Relaxed structures: Ca3Cu7Zn2

In Ca3Cu7Zn2, a fraction x of the Zn atoms was replaced by Mg. Every composition used one cell of 12 atoms with 2 of these sites, and the atoms and the lattice relaxed.

Ca3Cu7Zn2 (R-3m), relaxed in PBEsol (our DFT code):
{"group": "R-3m", "cell": {"a": 5.15, "c": 24.924}, "sites": [["Ca", "3a", 0, 0, 0], ["Ca", "6c", 0, 0, 0.1415], ["Cu", "3b", 0, 0, 0.5], ["Cu", "18h", 0.0033, 0.5016, 0.082], ["Zn", "6c", 0, 0, 0.3319]]}

Ca3Cu7Zn2 (R-3m), relaxed in N12 (VASP):
{"group": "R-3m", "cell": {"a": 5.212, "c": 25.128}, "sites": [["Ca", "3a", 0, 0, 0], ["Ca", "6c", 0, 0, 0.1409], ["Cu", "3b", 0, 0, 0.5], ["Cu", "18h", 0.0027, 0.5013, 0.0818], ["Zn", "6c", 0, 0, 0.3322]]}

Ca3Cu7Zn2 (R-3m), relaxed in HSE06 (our DFT code):
{"group": "R-3m", "cell": {"a": 5.284, "c": 25.611}, "sites": [["Ca", "3a", 0, 0, 0], ["Ca", "6c", 0, 0, 0.1407], ["Cu", "3b", 0, 0, 0.5], ["Cu", "18h", 0.0036, 0.5018, 0.0817], ["Zn", "6c", 0, 0, 0.3317]]}

Ca3Cu7Zn2 (R-3m), relaxed in LDA (SIESTA):
{"group": "R-3m", "cell": {"a": 5.053, "c": 24.553}, "sites": [["Ca", "3a", 0, 0, 0], ["Ca", "6c", 0, 0, 0.141], ["Cu", "3b", 0, 0, 0.5], ["Cu", "18h", 0.0024, 0.5012, 0.0823], ["Zn", "6c", 0, 0, 0.3321]]}

Ca3Cu7MgZn (R3m), relaxed in PBEsol (our DFT code):
{"group": "R3m", "cell": {"a": 5.218, "c": 25.125}, "sites": [["Ca", "3a", 0, 0, 0.1401], ["Ca", "3a", 0, 0, 0.8583], ["Ca", "3a", 0, 0, 0.9993], ["Cu", "3a", 0, 0, 0.5014], ["Cu", "9b", 0.0024, 0.5012, 0.9161], ["Cu", "9b", 0.0087, 0.5044, 0.0842], ["Mg", "3a", 0, 0, 0.6681], ["Zn", "3a", 0, 0, 0.332]]}

Ca3Cu7MgZn (R3m), relaxed in N12 (VASP):
{"group": "R3m", "cell": {"a": 5.287, "c": 25.244}, "sites": [["Ca", "3a", 0, 0, 0.1399], ["Ca", "3a", 0, 0, 0.8587], ["Ca", "3a", 0, 0, 0.9992], ["Cu", "3a", 0, 0, 0.5012], ["Cu", "9b", 0.0025, 0.5012, 0.9164], ["Cu", "9b", 0.0075, 0.5037, 0.0838], ["Mg", "3a", 0, 0, 0.6679], ["Zn", "3a", 0, 0, 0.3323]]}

Ca3Cu7MgZn (R3m), relaxed in HSE06 (our DFT code):
{"group": "R3m", "cell": {"a": 5.363, "c": 25.71}, "sites": [["Ca", "3a", 0, 0, 0.001], ["Ca", "3a", 0, 0, 0.1413], ["Ca", "3a", 0, 0, 0.8605], ["Cu", "3a", 0, 0, 0.4985], ["Cu", "9b", 0.1677, 0.3353, 0.4167], ["Cu", "9b", 0.1714, 0.3428, 0.2495], ["Mg", "3a", 0, 0, 0.3316], ["Zn", "3a", 0, 0, 0.6681]]}

Ca3Cu7MgZn (R3m), relaxed in LDA (SIESTA):
{"group": "R3m", "cell": {"a": 5.119, "c": 24.714}, "sites": [["Ca", "3a", 0, 0, 0.1395], ["Ca", "3a", 0, 0, 0.8585], ["Ca", "3a", 0, 0, 0.9993], ["Cu", "3a", 0, 0, 0.5015], ["Cu", "9b", 0.003, 0.5015, 0.9162], ["Cu", "9b", 0.0071, 0.5036, 0.0841], ["Mg", "3a", 0, 0, 0.6679], ["Zn", "3a", 0, 0, 0.3324]]}

Ca3Cu7Mg2 (R-3m), relaxed in PBEsol (our DFT code):
{"group": "R-3m", "cell": {"a": 5.327, "c": 25.144}, "sites": [["Ca", "3a", 0, 0, 0], ["Ca", "6c", 0, 0, 0.1405], ["Cu", "3b", 0, 0, 0.5], ["Cu", "18h", 0.0038, 0.5019, 0.0862], ["Mg", "6c", 0, 0, 0.332]]}

Ca3Cu7Mg2 (R-3m), relaxed in N12 (VASP):
{"group": "R-3m", "cell": {"a": 5.392, "c": 25.242}, "sites": [["Ca", "3a", 0, 0, 0], ["Ca", "6c", 0, 0, 0.1401], ["Cu", "3b", 0, 0, 0.5], ["Cu", "18h", 0.0021, 0.501, 0.0858], ["Mg", "6c", 0, 0, 0.3324]]}

Ca3Cu7Mg2 (R-3m), relaxed in LDA (SIESTA):
{"group": "R-3m", "cell": {"a": 5.212, "c": 24.784}, "sites": [["Ca", "3a", 0, 0, 0], ["Ca", "6c", 0, 0, 0.14], ["Cu", "3b", 0, 0, 0.5], ["Cu", "18h", 0.0017, 0.5009, 0.0859], ["Mg", "6c", 0, 0, 0.3324]]}
